Monoclinic Co4Pd3Pt2Ni4 from first principles

Co4Pd3Pt2Ni4 was modelled from Co4Pt5Ni4 (I4/m) by replacing 60% of the Pt by Pd in an ordered pattern.

How was it computed?
Structure relaxed by PBEsol in the program VASP. Also run on that structure: r2SCAN (VASP). Relaxed separately: the machine-learned potential PET-OMat-S.

Computing times, on virtual CPUs of a shared Intel Xeon server
Method | k-points | One run
PBEsol (VASP) | 8×8×8 | 6.2 min on 16 CPUs
r2SCAN (VASP) | 8×8×8 | 32 min on 16 CPUs
PET-OMat-S | n/a | under 1 s on 1 CPU
One run is the wall time to compute the 13-atom cell from scratch, at fixed geometry with those k-points, plus any analysis of its bands, orbitals and charges, which differs between methods.

The spins were started parallel, and another order may lie lower.

Where are the atoms?
The crystal is monoclinic (Cm). Its primitive cell in extended XYZ format, in Å:
13
Lattice="0 0 -3.6481 4.6668 -4.674 -1.8241 -4.6695 -4.6766 1.8241" pbc="T T T"
Co -2.48 -3.148 -1.824
Co 2.471 -6.197 -1.824
Co 1.51 -2.201 -3.648
Co -1.517 -7.15 0
Ni 1.056 -4.003 -1.824
Ni -1.05 -5.338 -1.824
Ni 0.658 -5.729 -3.648
Ni -0.655 -3.624 0
Pt -0.001 -0.009 0
Pt 0.339 -7.436 -1.824
Pd -0.344 -1.917 -1.824
Pd 2.756 -4.333 -3.648
Pd -2.76 -5.019 0

What does the calculation predict?
Property | Method and value
Formation energy (eV/atom) | PBEsol gives 0.021, PET-OMat-S gives 0.010
Spin moment per atom (μB) | PBEsol gives 0.90, r2SCAN gives 0.98
Volume per atom (Å³) | PBEsol gives 12.25, PET-OMat-S gives 12.77
Bulk modulus (GPa) | PET-OMat-S gives 176

It has no band gap in PBEsol, and the states at the Fermi level are mainly Co d and Ni d.

What is known of its stability?
At 0 K, PET-OMat-S finds no imaginary vibration in a supercell of 26 atoms. In PBEsol it is unstable against its elements.